Relaxed structures: Sc3HfN4

A uniaxial stress strained Sc3HfN4 along [001]. Positive strain is tensile. Indices refer to the conventional cell of the ordered crystal (Cmmm). On the cubic axes of the simpler crystal in which Sc and Hf aren't told apart, [001] is of the type <110>. The atoms and the rest of the lattice relaxed, so that the only stress is the imposed one.

Sc3HfN4 (Cmmm), relaxed in PBEsol (GPAW):
{"group": "Cmmm", "cell": {"a": 6.326, "b": 8.942, "c": 3.161}, "sites": [["Hf", "2b", 0, 0.5, 0], ["N", "4h", 0.2471, 0.5, 0.5], ["N", "4i", 0, 0.252, 0], ["Sc", "2a", 0, 0, 0], ["Sc", "4f", 0.25, 0.25, 0.5]]}

Sc3HfN4 (Cmmm), -1% uniaxial strain along [001], relaxed in r2SCAN (VASP):
{"group": "Cmmm", "cell": {"a": 6.389, "b": 9.027, "c": 3.153}, "sites": [["Hf", "2b", 0, 0.5, 0], ["N", "4h", 0.2448, 0.5, 0.5], ["N", "4i", 0, 0.2534, 0], ["Sc", "2a", 0, 0, 0], ["Sc", "4f", 0.25, 0.25, 0.5]]}

Sc3HfN4 (Cmmm), -1% uniaxial strain along [001], relaxed in PBEsol (GPAW):
{"group": "Cmmm", "cell": {"a": 6.341, "b": 8.957, "c": 3.13}, "sites": [["Hf", "2b", 0, 0.5, 0], ["N", "4h", 0.2474, 0.5, 0.5], ["N", "4i", 0, 0.2521, 0], ["Sc", "2a", 0, 0, 0], ["Sc", "4f", 0.25, 0.25, 0.5]]}

Sc3HfN4 (Cmmm), -2% uniaxial strain along [001], relaxed in r2SCAN (VASP):
{"group": "Cmmm", "cell": {"a": 6.402, "b": 9.044, "c": 3.121}, "sites": [["Hf", "2b", 0, 0.5, 0], ["N", "4h", 0.2451, 0.5, 0.5], ["N", "4i", 0, 0.2535, 0], ["Sc", "2a", 0, 0, 0], ["Sc", "4f", 0.25, 0.25, 0.5]]}

Sc3HfN4 (Cmmm), -2% uniaxial strain along [001], relaxed in PBEsol (GPAW):
{"group": "Cmmm", "cell": {"a": 6.356, "b": 8.972, "c": 3.098}, "sites": [["Hf", "2b", 0, 0.5, 0], ["N", "4h", 0.2477, 0.5, 0.5], ["N", "4i", 0, 0.2521, 0], ["Sc", "2a", 0, 0, 0], ["Sc", "4f", 0.25, 0.25, 0.5]]}

Sc3HfN4 (Cmmm), -3% uniaxial strain along [001], relaxed in r2SCAN (VASP):
{"group": "Cmmm", "cell": {"a": 6.417, "b": 9.059, "c": 3.089}, "sites": [["Hf", "2b", 0, 0.5, 0], ["N", "4h", 0.2454, 0.5, 0.5], ["N", "4i", 0, 0.2536, 0], ["Sc", "2a", 0, 0, 0], ["Sc", "4f", 0.25, 0.25, 0.5]]}

Sc3HfN4 (Cmmm), -3% uniaxial strain along [001], relaxed in PBEsol (GPAW):
{"group": "Cmmm", "cell": {"a": 6.373, "b": 8.984, "c": 3.067}, "sites": [["Hf", "2b", 0, 0.5, 0], ["N", "4h", 0.2481, 0.5, 0.5], ["N", "4i", 0, 0.2522, 0], ["Sc", "2a", 0, 0, 0], ["Sc", "4f", 0.25, 0.25, 0.5]]}

Sc3HfN4 (Cmmm), -3% uniaxial strain along [001], other dimensions held, relaxed in r2SCAN (VASP):
{"group": "Cmmm", "cell": {"a": 6.376, "b": 9.01, "c": 3.089}, "sites": [["Hf", "2b", 0, 0.5, 0], ["N", "4h", 0.2457, 0.5, 0.5], ["N", "4i", 0, 0.2533, 0], ["Sc", "2a", 0, 0, 0], ["Sc", "4f", 0.25, 0.25, 0.5]]}

Sc3HfN4 (Cmmm), -3% uniaxial strain along [001], other dimensions held, relaxed in PBEsol (GPAW):
{"group": "Cmmm", "cell": {"a": 6.326, "b": 8.942, "c": 3.067}, "sites": [["Hf", "2b", 0, 0.5, 0], ["N", "4h", 0.2483, 0.5, 0.5], ["N", "4i", 0, 0.252, 0], ["Sc", "2a", 0, 0, 0], ["Sc", "4f", 0.25, 0.25, 0.5]]}
